Relaxed structures: MgHg2Se3

In MgHg2Se3, a fraction x of the Mg atoms was replaced by Zn. Every composition used one cell of 12 atoms with 2 of these sites, and the atoms and the lattice relaxed.

MgHg2Se3 (Cm), relaxed in PBEsol (VASP):
{"group": "Cm", "cell": {"a": 7.426, "b": 12.874, "c": 4.32, "beta": 125.56}, "sites": [["Hg", "4b", 0.4962, 0.1652, 0.9961], ["Mg", "2a", 0.4999, 0.5, 0.0001], ["Se", "2a", 0.2313, 0, 0.7314], ["Se", "4b", 0.2521, 0.337, 0.752]]}

MgHg2Se3 (Cm), relaxed in r2SCAN (VASP):
{"group": "Cm", "cell": {"a": 7.468, "b": 12.936, "c": 4.337, "beta": 125.49}, "sites": [["Hg", "4b", 0.4955, 0.1653, 0.9954], ["Mg", "2a", 0.0005, 0, 0.0007], ["Se", "2a", 0.2284, 0, 0.7286], ["Se", "4b", 0.2539, 0.3383, 0.7538]]}

MgZnHg4Se6 (Cm), relaxed in N12 (VASP):
{"group": "Cm", "cell": {"a": 7.401, "b": 12.807, "c": 7.4, "beta": 109.35}, "sites": [["Hg", "4b", 0.0014, 0.1617, 0.4976], ["Hg", "4b", 0.0029, 0.3348, 0.9977], ["Mg", "2a", 0.0011, 0.5, 0.5012], ["Se", "2a", 0.1328, 0, 0.3511], ["Se", "2a", 0.1474, 0.5, 0.8696], ["Se", "4b", 0.1195, 0.1569, 0.88], ["Se", "4b", 0.121, 0.3372, 0.379], ["Zn", "2a", 0.0013, 0, 0.9973]]}

MgZnHg4Se6 (Cm), relaxed in r2SCAN (VASP):
{"group": "Cm", "cell": {"a": 7.416, "b": 12.835, "c": 7.417, "beta": 109.33}, "sites": [["Hg", "4b", 0.4958, 0.1655, 0.0023], ["Hg", "4b", 0.4994, 0.3386, 0.502], ["Mg", "2a", 0.0001, 0.5, 0.4994], ["Se", "2a", 0.3523, 0, 0.1306], ["Se", "2a", 0.3682, 0.5, 0.6492], ["Se", "4b", 0.3796, 0.1631, 0.6211], ["Se", "4b", 0.3797, 0.3434, 0.1198], ["Zn", "2a", 0.4982, 0.5, 0.0026]]}

ZnHg2Se3 (Cm), relaxed in PBEsol (VASP):
{"group": "Cm", "cell": {"a": 7.331, "b": 12.645, "c": 4.201, "beta": 124.96}, "sites": [["Hg", "4b", 0.4946, 0.1625, 0.9946], ["Se", "2a", 0.215, 0, 0.7151], ["Se", "4b", 0.2636, 0.3418, 0.7636], ["Zn", "2a", 0.4963, 0.5, 0.9963]]}

ZnHg2Se3 (Cm), relaxed in r2SCAN (VASP):
{"group": "Cm", "cell": {"a": 7.381, "b": 12.731, "c": 4.224, "beta": 124.9}, "sites": [["Hg", "4b", 0.4946, 0.1621, 0.9951], ["Se", "2a", 0.214, 0, 0.7134], ["Se", "4b", 0.2646, 0.3421, 0.7648], ["Zn", "2a", 0.4956, 0.5, 0.9947]]}

ZnHg2Se3 (Cm), relaxed in HSE06 (VASP):
{"group": "Cm", "cell": {"a": 7.362, "b": 12.735, "c": 4.253, "beta": 125.28}, "sites": [["Hg", "4b", 0.0045, 0.3374, 0.0037], ["Se", "2a", 0.2833, 0.5, 0.2844], ["Se", "4b", 0.238, 0.1585, 0.2379], ["Zn", "2a", 0.0038, 0, 0.0046]]}
